Computed properties of Cd3BiSb (Cmme)

Cd3BiSb was modelled from Cd3PAs (Cmme; itself made from Cd3As2 by substitution) by replacing As by Sb, then replacing P by Bi.

The geometry is from PBE (VASP, 520 eV cutoff) under symmetry constraints. Values from the machine-learned potential PET-OMAD-S follow a separate relaxation.

Computing times, on virtual CPUs of a shared server
Method | k-points | One run
PBE (VASP) | 5×5×5 | 4.6 min on 2 CPUs
SCAN (VASP) | 5×5×5 | 6.7 min on 4 CPUs
PET-OMAD-S | n/a | under 1 s on 1 CPU
One run is the wall time to compute the 10-atom cell from scratch, at fixed geometry with those k-points, plus any analysis of its bands, orbitals and charges, which differs between methods.

An atom moved by 1.0 Å as the cell relaxed, so its bonds may not be those that it was built with. The cell's proportions changed by 34% as it relaxed. A machine-learned potential finds that this structure, once disturbed, distorts and gains at least 67 meV per atom. The density of states is a broadened average over interpolated bands, and can be 20% or more from the value at the Fermi level itself.

The crystal is orthorhombic (Cmme). Its primitive cell in extended XYZ format, in Å:
10
Lattice="4.5981 -5.1018 0 4.5981 5.1018 0 0 0 7.126" pbc="T T T"
Bi 2.299 2.551 3.563
Bi 2.299 -2.551 3.563
Sb 0 0 0
Sb 4.598 0 0
Cd 6.897 0 1.853
Cd 4.598 2.551 5.662
Cd 2.299 0 5.273
Cd 4.598 -2.551 1.464
Cd 6.897 0 5.273
Cd 2.299 0 1.853

At 0 K, PET-OMAD-S finds it unstable, with imaginary vibration at the zone centre (down to 40i cm⁻¹). In PBE it is unstable against its elements.

Property | PBE | PET-OMAD-S
Formation energy (eV/atom) | 0.119 | 0.182
Volume per atom (Å³) | 33.43 | 31.18
Bulk modulus (GPa) | n/a | 39
Density of states within 0.4 eV of E_F (states/eV per atom) | 0.41 | n/a

It has no band gap in PBE. Local-orbital PBE in the program SIESTA has no result, as its relaxation didn't settle in 14 steps.